Relaxed structures: WMo3Ru4

Films of WMo3Ru4 with (11-20) faces were cut to different thicknesses. Each has the bulk's composition, and bare surfaces. The in-plane lattice was held at the bulk's, and all atoms relaxed.

WMo3Ru4 (P-6m2), relaxed in r2SCAN:
{"group": "P-6m2", "cell": {"a": 2.756, "c": 17.727}, "sites": [["Mo", "1f", "2/3", "1/3", 0.5], ["Mo", "2i", "2/3", "1/3", 0.2503], ["Ru", "2h", "1/3", "2/3", 0.1259], ["Ru", "2h", "1/3", "2/3", 0.3753], ["W", "1e", "2/3", "1/3", 0]]}

The (11-20) surface of WMo3Ru4 (P-6m2), 4.1 Å film, relaxed in r2SCAN:
24
Lattice="17.7281 0 0 0 4.774 0 0 0 15.7429" pbc="T T F"
Ru 2.176 0.726 6.605
Ru 6.671 0.728 6.618
Ru 11.057 0.728 6.618
Ru 15.553 0.726 6.605
W 0 4.085 6.613
Mo 8.864 4.081 6.622
Mo 4.436 4.067 6.661
Mo 13.292 4.067 6.661
W 0 1.534 7.871
Mo 4.427 1.484 7.871
Mo 8.864 1.502 7.871
Mo 13.301 1.484 7.871
Ru 2.163 3.218 7.871
Ru 6.678 3.217 7.871
Ru 11.05 3.217 7.871
Ru 15.565 3.218 7.871
Ru 2.176 0.726 9.138
Ru 6.671 0.728 9.124
Ru 11.057 0.728 9.124
Ru 15.553 0.726 9.138
W 0 4.085 9.129
Mo 4.436 4.067 9.082
Mo 8.864 4.081 9.121
Mo 13.292 4.067 9.082

The (11-20) surface of WMo3Ru4 (P-6m2), 4.1 Å film, relaxed in PBEsol:
24
Lattice="17.6309 0 0 0 4.7516 0 0 0 15.7429" pbc="T T F"
Ru 2.168 0.732 6.607
Ru 6.633 0.719 6.62
Ru 10.998 0.719 6.62
Ru 15.463 0.732 6.607
W 0 4.062 6.61
Mo 8.815 4.05 6.617
Mo 4.415 4.043 6.659
Mo 13.216 4.043 6.659
W 0 1.537 7.871
Mo 4.403 1.493 7.871
Mo 8.815 1.498 7.871
Mo 13.228 1.493 7.871
Ru 2.166 3.21 7.871
Ru 6.643 3.19 7.871
Ru 10.988 3.19 7.871
Ru 15.465 3.21 7.871
Ru 2.168 0.732 9.136
Ru 6.633 0.719 9.122
Ru 10.998 0.719 9.122
Ru 15.463 0.732 9.136
Mo 4.415 4.043 9.084
Mo 13.216 4.043 9.084
W 0 4.062 9.133
Mo 8.815 4.05 9.126

The (11-20) surface of WMo3Ru4 (P-6m2), 5.5 Å film, relaxed in r2SCAN:
32
Lattice="17.7281 0 0 0 4.774 0 0 0 17.1143" pbc="T T F"
Ru 2.2 0.72 6.692
Ru 6.643 0.718 6.716
Ru 11.085 0.718 6.716
Ru 15.528 0.72 6.692
W 0 4.062 6.662
Mo 4.429 4.059 6.686
Mo 8.864 4.057 6.689
Mo 13.299 4.059 6.686
W 0 1.598 7.829
Mo 4.432 1.596 7.829
Mo 8.864 1.596 7.83
Mo 13.297 1.596 7.829
Ru 2.202 3.175 7.788
Ru 6.643 3.171 7.787
Ru 11.085 3.171 7.787
Ru 15.526 3.175 7.788
Ru 2.202 0.788 9.326
Ru 6.643 0.784 9.328
Ru 11.085 0.784 9.328
Ru 15.526 0.788 9.326
W 0 3.985 9.285
Mo 4.432 3.983 9.285
Mo 8.864 3.983 9.284
Mo 13.297 3.983 9.285
Mo 4.429 1.672 10.429
Mo 8.864 1.67 10.425
Mo 13.299 1.672 10.429
Ru 2.2 3.107 10.423
Ru 6.643 3.105 10.398
Ru 11.085 3.105 10.398
Ru 15.528 3.107 10.423
W 0 1.675 10.452

The (11-20) surface of WMo3Ru4 (P-6m2), 5.5 Å film, relaxed in PBEsol:
32
Lattice="17.6309 0 0 0 4.7516 0 0 0 17.1143" pbc="T T F"
Ru 2.192 0.716 6.68
Ru 6.606 0.716 6.706
Ru 11.025 0.716 6.706
Ru 15.439 0.716 6.68
W 0 4.04 6.657
Mo 4.406 4.031 6.686
Mo 8.815 4.029 6.693
Mo 13.225 4.031 6.686
W 0 1.592 7.831
Mo 4.408 1.59 7.831
Mo 8.815 1.591 7.831
Mo 13.223 1.59 7.831
Ru 2.195 3.166 7.815
Ru 6.606 3.162 7.811
Ru 11.025 3.162 7.811
Ru 15.436 3.166 7.815
Ru 2.195 0.79 9.299
Ru 6.606 0.787 9.303
Ru 11.025 0.787 9.303
Ru 15.436 0.79 9.299
W 0 3.968 9.284
Mo 4.408 3.966 9.284
Mo 8.815 3.967 9.284
Mo 13.223 3.966 9.284
Mo 4.406 1.655 10.429
Mo 8.815 1.653 10.421
Mo 13.225 1.655 10.429
Ru 2.192 3.092 10.434
Ru 6.606 3.092 10.408
Ru 11.025 3.092 10.408
Ru 15.439 3.092 10.434
W 0 1.665 10.457

The (11-20) surface of WMo3Ru4 (P-6m2), 6.9 Å film, relaxed in r2SCAN:
40
Lattice="17.7281 0 0 0 4.774 0 0 0 18.4857" pbc="T T F"
Ru 2.191 0.713 6.601
Ru 6.647 0.706 6.621
Ru 11.081 0.706 6.621
Ru 15.537 0.713 6.601
W 0 4.044 6.61
Mo 4.433 4.075 6.592
Mo 8.864 4.067 6.601
Mo 13.295 4.075 6.592
Mo 4.433 1.531 7.815
Mo 8.864 1.526 7.815
Mo 13.295 1.531 7.815
W 0 1.565 7.825
Ru 2.227 3.209 7.846
Ru 15.501 3.209 7.846
Ru 6.639 3.207 7.856
Ru 11.089 3.207 7.856
Ru 2.231 0.845 9.243
Ru 6.644 0.848 9.243
Ru 11.085 0.848 9.243
Ru 15.497 0.845 9.243
W 0 3.99 9.243
Mo 4.444 3.981 9.243
Mo 8.864 3.975 9.243
Mo 13.284 3.981 9.243
Ru 2.227 3.209 10.64
Ru 6.639 3.207 10.63
Ru 11.089 3.207 10.63
Ru 15.501 3.209 10.64
Mo 4.433 1.531 10.671
Mo 8.864 1.526 10.67
Mo 13.295 1.531 10.671
W 0 1.565 10.661
Ru 2.191 0.713 11.884
Ru 6.647 0.706 11.865
Ru 11.081 0.706 11.865
Ru 15.537 0.713 11.884
W 0 4.044 11.875
Mo 4.433 4.075 11.894
Mo 8.864 4.067 11.885
Mo 13.295 4.075 11.894

The (11-20) surface of WMo3Ru4 (P-6m2), 6.9 Å film, relaxed in PBEsol:
40
Lattice="17.6309 0 0 0 4.7516 0 0 0 18.4857" pbc="T T F"
Ru 2.188 0.71 6.612
Ru 6.611 0.704 6.631
Ru 11.019 0.704 6.631
Ru 15.443 0.71 6.612
W 0 4.019 6.606
Mo 8.815 4.04 6.605
Mo 4.412 4.054 6.598
Mo 13.219 4.054 6.598
Mo 4.409 1.531 7.822
Mo 8.815 1.525 7.821
Mo 13.221 1.531 7.822
W 0 1.553 7.825
Ru 2.215 3.194 7.857
Ru 6.606 3.189 7.867
Ru 11.025 3.189 7.867
Ru 15.416 3.194 7.857
Ru 2.217 0.839 9.243
Ru 6.611 0.841 9.243
Ru 11.02 0.841 9.243
Ru 15.414 0.839 9.243
W 0 3.971 9.243
Mo 4.418 3.97 9.243
Mo 8.815 3.961 9.243
Mo 13.213 3.97 9.243
Ru 2.215 3.194 10.629
Ru 6.606 3.189 10.618
Ru 11.025 3.189 10.618
Ru 15.416 3.194 10.629
Mo 4.409 1.531 10.664
Mo 8.815 1.525 10.664
Mo 13.221 1.531 10.664
W 0 1.553 10.661
Ru 2.188 0.71 11.873
Ru 6.611 0.704 11.854
Ru 11.019 0.704 11.854
Ru 15.443 0.71 11.873
W 0 4.019 11.88
Mo 8.815 4.04 11.881
Mo 4.412 4.054 11.888
Mo 13.219 4.054 11.888
